Relaxed structures: In4AlP3As2

One point defect at a time was put into In4AlP3As2: P vacancy (next to 1 Al and 3 In); P vacancy (next to 4 In); In-on-As antisite (site 2 of 2). The perfect cell has 30 atoms. Its lattice was held, and the atoms relaxed.

In4AlP3As2 (Cm), relaxed in PBEsol:
{"group": "Cm", "cell": {"a": 7.197, "b": 4.155, "c": 17.151, "beta": 98.04}, "sites": [["Al", "2a", 0.4996, 0.5, 0.9997], ["As", "2a", 0.0522, 0.5, 0.6567], ["As", "2a", 0.249, 0.5, 0.2457], ["In", "2a", 0.1037, 0.5, 0.811], ["In", "2a", 0.1998, 0, 0.5997], ["In", "2a", 0.2999, 0.5, 0.4001], ["In", "2a", 0.3965, 0, 0.1883], ["P", "2a", 0.1499, 0, 0.4501], ["P", "2a", 0.3456, 0, 0.0378], ["P", "2a", 0.4537, 0.5, 0.8609]]}

A neutral P vacancy (next to 1 Al and 3 In) in In4AlP3As2 (Cm), 30-atom cell, spin-polarized, relaxed in PBEsol:
29
Lattice="-6.2326 -3.5984 0 6.2326 -3.5984 0 2.0775 1.1995 16.9825" pbc="T T T"
P -0.008 -4.777 0.566
P -2.063 -1.217 0.566
P 2.109 -1.181 0.554
In 2.096 -1.189 3.144
In -0.026 -4.78 3.153
In -2.075 -1.231 3.153
As 2.058 -5.989 4.137
As 4.153 -2.42 4.137
As 0.016 -2.39 4.158
In 2.078 -5.991 6.792
In 0.013 -2.391 6.818
In 4.161 -2.401 6.792
P -2.078 -3.599 7.652
P 2.092 -3.601 7.679
P 6.238 -3.584 7.679
In -2.074 -3.596 10.221
In 2.07 -3.581 10.252
In 0.012 -0.015 10.252
As -0.006 -4.779 11.234
As -2.064 -1.214 11.234
As 2.075 -1.201 11.267
In -0.046 -4.514 13.897
In -1.855 -1.382 13.897
In 1.809 -1.355 13.942
P 2.052 -5.983 14.535
P 4.155 -2.428 14.535
Al 2.085 -5.986 16.875
Al 0.017 -2.389 16.862
Al 4.169 -2.398 16.875

A neutral P vacancy (next to 4 In) in In4AlP3As2 (Cm), 30-atom cell, relaxed in PBEsol:
29
Lattice="-6.2326 -3.5984 0 6.2326 -3.5984 0 2.0775 1.1995 16.9825" pbc="T T T"
P 0.002 -4.789 0.692
P -2.082 -1.202 0.657
P 2.087 -1.202 0.692
In -2.088 -1.205 3.249
In 0.012 -4.812 3.284
In 2.071 -1.182 3.284
As -4.168 -2.406 4.333
As -0.01 -2.375 4.28
As 4.171 -2.42 4.28
In 4.27 -2.528 6.947
In -0.054 -2.235 6.947
In -4.345 -2.508 7.023
P -2.086 -3.635 7.676
P 2.041 -3.588 7.676
In 0.035 0.02 9.572
In -2.047 -3.591 10.218
In 2.099 -3.576 10.218
As 0.028 -4.925 11.035
As -1.934 -1.117 11.017
As 1.982 -1.112 11.035
In 0.004 -4.848 13.69
In -2.034 -1.174 13.68
In 2.036 -1.171 13.69
P -4.125 -2.382 14.591
P 0.002 -2.431 14.578
P 4.128 -2.381 14.578
Al -4.143 -2.392 16.979
Al 0.002 -2.407 16.966
Al 4.149 -2.393 16.966

A neutral In-on-As antisite (site 2 of 2) in In4AlP3As2 (Cm), 30-atom cell, spin-polarized, relaxed in PBEsol:
30
Lattice="-6.2326 -3.5984 0 6.2326 -3.5984 0 2.0775 1.1995 16.9825" pbc="T T T"
P 0.002 -4.821 0.541
P 4.136 -4.785 0.541
P 2.089 -1.193 0.536
In 0.019 -4.821 3.073
In 4.145 -4.77 3.073
In 2.091 -1.192 3.063
As -4.144 -2.411 4.166
As 4.15 -2.383 4.166
In -0.012 -2.406 4.375
In -4.152 -2.399 6.834
In 4.156 -2.396 6.834
In 0.005 -2.396 7.025
P -2.107 -3.615 7.728
P 2.114 -3.618 7.727
P 6.234 -3.557 7.727
In -2.112 -3.618 10.242
In 2.119 -3.625 10.241
In 6.231 -3.549 10.241
As 0.002 -4.761 11.183
As -2.045 -1.217 11.183
As 2.047 -1.217 11.164
In -0.005 -4.794 13.776
In -2.077 -1.206 13.776
In 2.065 -1.207 13.753
P -4.16 -2.409 14.575
P 0 -2.399 14.6
P 4.144 -2.398 14.575
Al 0.007 -2.395 16.933
Al 4.146 -2.398 16.911
Al 2.074 1.191 16.911
